Relaxed structures: Ti2PtNi2

Films of Ti2PtNi2 with (100) faces were cut to different thicknesses. Each has the bulk's composition, and bare surfaces. Indices refer to the conventional cell of the ordered crystal (P4/mbm). The in-plane lattice was held at the bulk's, and all atoms relaxed.

Ti2PtNi2 (P4/mbm), relaxed in PBEsol:
{"group": "P4/mbm", "cell": {"a": 6.724, "c": 2.916}, "sites": [["Ni", "4h", 0.1256, 0.3744, 0.5], ["Pt", "2b", 0, 0, 0.5], ["Ti", "4g", 0.1752, 0.6752, 0]]}

The (100) surface of Ti2PtNi2 (P4/mbm), 6.7 Å film, relaxed in r2SCAN:
10
Lattice="6.7631 0 0 0 2.9263 0 0 0 18.7172" pbc="T T F"
Ti 4.723 0 6.735
Ni 2.461 1.463 6.804
Pt 6.736 1.463 7.752
Ni 4.189 1.463 8.482
Ti 2.18 0 8.791
Ti 5.562 0 9.926
Ni 0.808 1.463 10.235
Pt 3.354 1.463 10.965
Ni 5.842 1.463 11.914
Ti 1.342 0 11.982

The (100) surface of Ti2PtNi2 (P4/mbm), 6.7 Å film, relaxed in PBEsol:
10
Lattice="6.724 0 0 0 2.9155 0 0 0 18.7172" pbc="T T F"
Ti 4.689 0 6.743
Ni 2.446 1.458 6.815
Pt 6.699 1.458 7.761
Ni 4.169 1.458 8.487
Ti 2.169 0 8.792
Ti 5.531 0 9.925
Ni 0.807 1.458 10.23
Pt 3.337 1.458 10.956
Ni 5.808 1.458 11.902
Ti 1.327 0 11.974

The (100) surface of Ti2PtNi2 (P4/mbm), 10.1 Å film, relaxed in r2SCAN:
15
Lattice="6.7631 0 0 0 2.9263 0 0 0 22.0791" pbc="T T F"
Ti 4.662 0 6.725
Ni 2.427 1.463 6.803
Pt 6.693 1.463 7.72
Ni 4.149 1.463 8.503
Ti 2.152 0 8.802
Ti 5.562 0 9.882
Ni 0.856 1.463 10.213
Pt 3.382 1.463 11.04
Ni 5.907 1.463 11.866
Ti 1.202 0 12.198
Ti 4.611 0 13.277
Ni 2.614 1.463 13.576
Pt 0.07 1.463 14.359
Ni 4.336 1.463 15.276
Ti 2.101 0 15.354

The (100) surface of Ti2PtNi2 (P4/mbm), 10.1 Å film, relaxed in PBEsol:
15
Lattice="6.724 0 0 0 2.9155 0 0 0 22.0791" pbc="T T F"
Ti 4.627 0 6.743
Ni 2.412 1.458 6.824
Pt 6.656 1.458 7.74
Ni 4.128 1.458 8.517
Ti 2.14 0 8.812
Ti 5.53 0 9.886
Ni 0.854 1.458 10.218
Pt 3.362 1.458 11.04
Ni 5.87 1.458 11.862
Ti 1.194 0 12.193
Ti 4.584 0 13.267
Ni 2.596 1.458 13.562
Pt 0.068 1.458 14.339
Ti 2.097 0 15.336
Ni 4.312 1.458 15.255

The (100) surface of Ti2PtNi2 (P4/mbm), 13.4 Å film, relaxed in r2SCAN:
20
Lattice="6.7631 0 0 0 2.9263 0 0 0 25.441" pbc="T T F"
Ti 4.683 0 6.717
Ni 2.451 1.463 6.793
Pt 6.716 1.463 7.708
Ni 4.171 1.463 8.495
Ti 2.172 0 8.797
Ti 5.59 0 9.873
Ni 0.874 1.463 10.207
Pt 3.402 1.463 11.024
Ni 5.933 1.463 11.88
Ti 1.206 0 12.214
Ti 4.587 0 13.227
Ni 2.551 1.463 13.561
Pt 0.021 1.463 14.417
Ni 4.256 1.463 15.234
Ti 2.208 0 15.568
Ti 5.554 0 16.644
Ni 0.789 1.463 16.946
Pt 3.334 1.463 17.733
Ni 5.832 1.463 18.648
Ti 1.302 0 18.724

The (100) surface of Ti2PtNi2 (P4/mbm), 13.4 Å film, relaxed in PBEsol:
20
Lattice="6.724 0 0 0 2.9155 0 0 0 25.441" pbc="T T F"
Ti 4.649 0 6.744
Ni 2.435 1.458 6.825
Pt 6.679 1.458 7.738
Ni 4.151 1.458 8.517
Ti 2.161 0 8.817
Ti 5.559 0 9.888
Ni 0.871 1.458 10.221
Pt 3.383 1.458 11.032
Ni 5.896 1.458 11.887
Ti 1.198 0 12.217
Ti 4.56 0 13.224
Ni 2.534 1.458 13.554
Pt 0.021 1.458 14.409
Ni 4.233 1.458 15.22
Ti 2.197 0 15.553
Ti 5.523 0 16.624
Ni 0.789 1.458 16.924
Pt 3.317 1.458 17.703
Ni 5.797 1.458 18.617
Ti 1.287 0 18.697
